Relaxed structures from a DFT study of interstitial Si in Pb2ZrTiO6 (R3m)

They can include metastable forms and reference structures, such as a clean host or a free molecule. Learned potentials proposed many of the starting structures, and made any amorphous part.

A periodic cell (O36Pb12SiTi6Zr6, charge +3, net moment 1 μB), relaxed in DD-RSH-CAM:
61
Lattice="5.7339 -6.621 -4.7477 -2.867 8.2762 -4.7477 5.7339 6.621 4.7477" pbc="T T T"
O 4.201 2.429 -7.588
O 1.406 2.738 -7.388
Ti 2.95 1.615 -6.294
Si 1.266 4.059 -6.31
O 2.606 3.42 -5.434
O 1.392 5.545 -5.441
O 7.146 5.746 -5.309
O 4.348 5.825 -5.285
O 5.675 -1.694 -5.174
O 4.211 0.846 -5.245
Pb 3.18 -1.573 -4.88
Pb 5.867 3.508 -4.8
Zr 2.877 4.979 -3.892
Zr 5.788 0.132 -3.839
Zr 8.611 5.138 -3.828
O 4.215 -0.84 -2.852
O 4.274 4.018 -2.879
O 7.014 4.187 -2.867
O 2.685 6.705 -2.924
O 4.165 9.022 -2.894
Pb 6.276 -2.932 -2.815
O 7.235 -0.866 -2.816
O 5.687 1.803 -2.81
O 1.311 4.103 -2.768
O 8.416 6.839 -2.818
O 1.477 9.029 -2.842
O 3.068 -3.418 -2.641
Pb 3.089 1.847 -2.476
Pb 8.82 1.807 -2.502
Pb 0.197 6.681 -2.47
Pb 5.802 6.695 -2.365
Ti 2.827 -1.549 -1.527
Ti 0.101 3.392 -1.48
Ti 5.776 3.364 -1.506
Ti 2.832 8.321 -1.521
Ti 8.679 -1.591 -1.45
O 4.282 2.5 -0.56
O 5.606 4.987 -0.574
O 1.394 7.449 -0.578
O 4.22 7.441 -0.551
O 2.895 -0.074 -0.493
O 8.683 -0.014 -0.489
O 10.014 2.469 -0.542
O 7.132 2.569 -0.516
O 7.14 7.44 -0.526
O 2.818 9.911 -0.541
O 4.279 12.422 -0.525
O 1.347 2.465 -0.441
Pb 0.073 0.324 -0.149
Pb 3.123 5.113 -0.097
Pb 5.731 0.007 -0.023
Pb 5.265 9.687 0.127
Zr 8.485 1.652 0.723
Zr 2.918 1.666 0.882
Zr 5.874 6.589 0.913
O 2.818 3.402 1.907
O 7.257 5.568 1.926
O 4.261 5.703 1.898
O 5.701 8.257 2.046
O 4.248 10.79 2.052
Pb 5.761 3.411 2.375

A periodic cell (O36Pb12SiTi6Zr6, charge +3, net moment 1 μB), relaxed in HSE06:
61
Lattice="5.7339 -6.621 -4.7477 -2.867 8.2762 -4.7477 5.7339 6.621 4.7477" pbc="T T T"
O 4.143 2.534 -7.613
Ti 2.907 1.713 -6.256
O 4.263 0.921 -5.251
O 2.734 3.337 -5.318
O 1.357 5.787 -5.273
O 4.273 5.795 -5.266
O 5.827 -1.674 -5.222
O 7.08 5.809 -5.242
Pb 6.029 3.383 -4.9
Pb 0.242 3.453 -4.863
Pb 2.405 8.038 -4.626
Zr 5.624 -0.001 -4.026
Zr 2.996 4.94 -3.848
Zr 8.654 5.092 -3.841
O 4.176 -0.907 -2.878
O 7.138 8.981 -2.872
Pb 9.129 2.028 -2.835
O 4.38 3.907 -2.826
O 1.392 4.047 -2.846
O 7.077 4.13 -2.843
O 8.555 6.766 -2.807
O 4.17 9.069 -2.774
O 2.828 6.601 -2.684
O 1.376 9.134 -2.674
O 7.147 -0.578 -2.642
O 5.934 1.557 -2.645
Pb 0.212 6.766 -2.509
Pb 5.956 6.804 -2.5
Pb 5.81 -3.232 -2.393
Pb 2.892 1.759 -2.402
Ti 8.69 -1.694 -1.553
Si 7 0.749 -1.555
Ti 2.837 -1.612 -1.516
Ti 0.077 3.371 -1.452
Ti 5.695 3.419 -1.534
Ti 2.969 8.359 -1.48
O 8.355 0.109 -0.68
O 7.135 2.248 -0.687
O 1.414 2.428 -0.562
O 7.149 7.462 -0.552
O 4.26 12.413 -0.573
O 2.82 -0.023 -0.516
O 4.287 2.482 -0.516
O 10.079 2.514 -0.52
O 5.761 4.892 -0.486
O 1.412 7.437 -0.523
O 4.219 7.435 -0.432
O 2.813 9.893 -0.409
Pb 2.932 5.275 -0.175
Pb 0.129 0.189 -0.077
Pb 8.606 4.981 -0.045
Zr 8.618 1.676 0.85
Zr 2.878 1.815 0.909
Zr 5.788 6.632 0.877
O 8.426 3.399 1.835
O 2.672 3.526 1.923
O 4.206 5.734 1.912
O 7.215 5.729 1.918
O 5.685 8.372 1.909
O 4.37 10.725 1.943
Pb 5.931 3.379 2.251

A periodic cell (O36Pb12SiTi6Zr6, charge +1, atomic moments summing to 0.7 μB), relaxed in r2SCAN:
61
Lattice="5.7339 -6.621 -4.7477 -2.867 8.2762 -4.7477 5.7339 6.621 4.7477" pbc="T T T"
O 4.271 2.428 -7.512
O 1.487 2.697 -7.257
Si 1.288 4.109 -6.379
Ti 3.02 1.613 -6.254
O 4.382 0.664 -5.339
O 4.319 5.816 -5.287
O 7.154 5.756 -5.268
O 5.796 -1.689 -5.188
O 1.621 0.786 -5.032
O 3.199 3.038 -4.976
O 1.314 6.297 -5.011
Pb 5.667 3.493 -4.887
Zr 2.702 4.932 -4.131
Zr 8.584 5.139 -3.871
Zr 5.694 0.069 -3.849
Pb 6.241 -3.011 -2.892
O 5.818 1.8 -2.854
O 2.986 6.63 -2.88
O 1.479 8.895 -2.89
O 4.174 -0.794 -2.797
O 7.288 -0.837 -2.829
O 1.378 4.006 -2.809
O 7.175 4.063 -2.828
O 4.421 4.208 -2.845
O 4.246 9.038 -2.803
Pb 2.722 1.862 -2.713
O 8.505 6.741 -2.728
O 3.067 -3.359 -2.6
Pb 8.346 1.971 -2.628
Pb 5.424 6.559 -2.631
O 0.18 1.528 -2.528
Pb 0.103 6.718 -2.536
Ti 2.844 8.332 -1.566
Ti 8.692 -1.589 -1.519
Ti 2.808 -1.452 -1.48
Ti 5.622 3.395 -1.544
Ti -0.021 3.388 -1.44
O 2.564 0.156 -0.619
O 5.783 4.987 -0.563
O 1.491 7.344 -0.568
O 4.332 2.523 -0.508
O 7.185 2.559 -0.515
O 4.252 7.32 -0.545
O 2.898 9.843 -0.476
O 4.285 12.432 -0.528
O 8.66 -0.051 -0.42
O 10.083 2.472 -0.435
Pb 0.072 0.337 -0.309
O 1.353 2.556 -0.33
Pb 2.857 5.239 -0.274
Pb 8.519 5.174 -0.23
Pb 5.727 -0.104 -0.117
Pb 5.353 9.694 0.16
Zr 8.496 1.648 0.694
Zr 2.935 1.709 0.826
Zr 5.749 6.628 0.834
O 7.179 5.493 1.845
O 4.296 5.636 1.939
O 2.859 3.345 2.014
O 4.33 10.73 2.009
Pb 5.774 3.509 2.271

A periodic cell (O36Pb12SiTi6Zr6, charge +3, net moment 1 μB), relaxed in DD-RSH-CAM:
61
Lattice="5.7339 -6.621 -4.7477 -2.867 8.2762 -4.7477 5.7339 6.621 4.7477" pbc="T T T"
O 4.157 2.518 -7.616
Ti 2.908 1.712 -6.254
O 4.257 0.91 -5.261
O 2.742 3.332 -5.318
O 1.36 5.789 -5.3
O 4.273 5.786 -5.275
O 5.819 -1.671 -5.233
O 7.074 5.806 -5.245
Pb 6.045 3.4 -4.877
Pb 0.26 3.445 -4.84
Pb 2.375 8.02 -4.636
Zr 5.617 0 -4.026
Zr 3.008 4.938 -3.831
Zr 8.658 5.099 -3.835
O 4.172 -0.919 -2.895
O 7.085 4.122 -2.853
O 7.148 8.991 -2.886
Pb 9.137 2.032 -2.821
O 4.394 3.921 -2.82
O 1.4 4.046 -2.848
O 8.545 6.767 -2.807
O 4.182 9.081 -2.754
O 2.837 6.612 -2.697
O 1.386 9.134 -2.702
O 7.139 -0.573 -2.636
O 5.932 1.546 -2.638
Pb 0.2 6.785 -2.492
Pb 5.968 6.808 -2.484
Pb 5.794 -3.224 -2.36
Pb 2.883 1.753 -2.366
Si 6.996 0.748 -1.556
Ti 8.685 -1.695 -1.547
Ti 2.826 -1.617 -1.528
Ti 5.691 3.414 -1.528
Ti 2.973 8.355 -1.486
Ti 0.073 3.379 -1.447
O 8.336 0.106 -0.686
O 7.122 2.233 -0.692
O 1.408 2.429 -0.56
O 7.143 7.475 -0.56
O 4.263 12.413 -0.58
O 2.829 -0.027 -0.543
O 4.278 2.497 -0.524
O 10.084 2.515 -0.535
O 5.763 4.894 -0.499
O 1.41 7.434 -0.54
O 4.206 7.434 -0.431
O 2.805 9.896 -0.424
Pb 2.936 5.289 -0.154
Pb 0.128 0.204 -0.055
Pb 8.602 4.979 -0.03
Zr 8.609 1.668 0.846
Zr 2.875 1.829 0.916
Zr 5.783 6.622 0.887
O 8.422 3.395 1.823
O 2.688 3.526 1.935
O 4.196 5.74 1.91
O 7.224 5.728 1.905
O 5.683 8.372 1.899
O 4.372 10.716 1.934
Pb 5.936 3.335 2.278
